Relaxed structures: Hg2SnSiAs4

In Hg2SnSiAs4, every Sn atom was replaced by Ge or Pb. Each began in the structure of Hg2SnSiAs4, and the atoms and the lattice relaxed within its symmetry.

Hg2SnSiAs4 (I-42m), relaxed in PBEsol (GPAW):
{"group": "I-42m", "cell": {"a": 5.857, "c": 12.181}, "sites": [["As", "8i", 0.2296, 0.2296, 0.1197], ["Hg", "4d", 0, 0.5, 0.25], ["Si", "2a", 0, 0, 0], ["Sn", "2b", 0, 0, 0.5]]}

Hg2PbSiAs4 (I-42m), relaxed in PBEsol (GPAW):
{"group": "I-42m", "cell": {"a": 5.975, "c": 12.029}, "sites": [["As", "8i", 0.2221, 0.2221, 0.8774], ["Hg", "4d", 0, 0.5, 0.25], ["Pb", "2b", 0, 0, 0.5], ["Si", "2a", 0, 0, 0]]}

Hg2GeSiAs4 (I-42m), held on the lattice of Hg2SnSiAs4, relaxed in r2SCAN (VASP):
{"group": "I-42m", "cell": {"a": 5.857, "c": 12.271}, "sites": [["As", "8i", 0.2416, 0.2416, 0.1145], ["Ge", "2b", 0, 0, 0.5], ["Hg", "4d", 0, 0.5, 0.25], ["Si", "2a", 0, 0, 0]]}

Hg2GeSiAs4 (I-42m), held on the lattice of Hg2SnSiAs4, relaxed in PBEsol (GPAW):
{"group": "I-42m", "cell": {"a": 5.853, "c": 12.193}, "sites": [["As", "8i", 0.2416, 0.2416, 0.3846], ["Ge", "2a", 0, 0, 0], ["Hg", "4d", 0, 0.5, 0.25], ["Si", "2b", 0, 0, 0.5]]}
